Crystal record: BaAl2Sn2 (P4/nmm)

The starting structure is a calculated one from the Alexandria database (agm002252913).

How was it computed?
Structure relaxed by r2SCAN in our DFT code. Relaxed separately: PBEsol (our DFT code) and the machine-learned potential PET-OMAD-S.

Computing times, on virtual CPUs of a shared AMD EPYC server
Method | k-points | One run
r2SCAN (our DFT code) | 6×6×3 | 46 s on 1 CPU
r2SCAN (VASP) | 6×6×3 | not given
PBEsol (our DFT code) | 6×6×3 | 20 s on 1 CPU
r2SCAN+SOC (our DFT code) | 6×6×3 | 42 s on 2 CPUs
TASK (VASP) | 6×6×3 | not given
HSE06 (our DFT code) | 6×6×3 | 50 s on 4 CPUs
PET-OMAD-S | n/a | under 1 s on 1 CPU
One run is the wall time to compute the 10-atom cell from scratch, at fixed geometry with those k-points, plus any analysis of its bands, orbitals and charges, which differs between methods.

The density of states is a broadened average over interpolated bands, and can be 20% or more from the value at the Fermi level itself.

What does the calculation predict?
Formation energy (eV/atom): r2SCAN gives −0.346, PBEsol gives −0.347, PET-OMAD-S gives −0.344
Volume per atom (Å³): r2SCAN gives 27.61, PBEsol gives 26.75, PET-OMAD-S gives 26.64
Bulk modulus (GPa): PET-OMAD-S gives 46
Density of states at E_F (states/eV per atom): r2SCAN gives 0.37, PBEsol gives 0.39
Highest phonon at Γ (cm⁻¹): PBEsol gives 277, PET-OMAD-S gives 270

It has no band gap in r2SCAN. It has none in HSE06 either. With 8×8×4 k-points in place of 6×6×3, r2SCAN gives a density of states at E_F of 0.32 states/eV per atom.

What is known of its stability?
At 0 K, PET-OMAD-S finds no imaginary vibration in a supercell of 40 atoms.

Where are the atoms?
The crystal is tetragonal (P4/nmm). Its primitive cell in extended XYZ format, in Å:
10
Lattice="5.1118 0 0 0 5.1118 0 0 0 10.5644" pbc="T T T"
Al 0 0 0
Al 2.556 2.556 0
Al 2.556 0 6.518
Al 0 2.556 4.046
Sn 0 0 5.282
Sn 2.556 2.556 5.282
Sn 2.556 0 9.275
Sn 0 2.556 1.289
Ba 2.556 0 2.641
Ba 0 2.556 7.924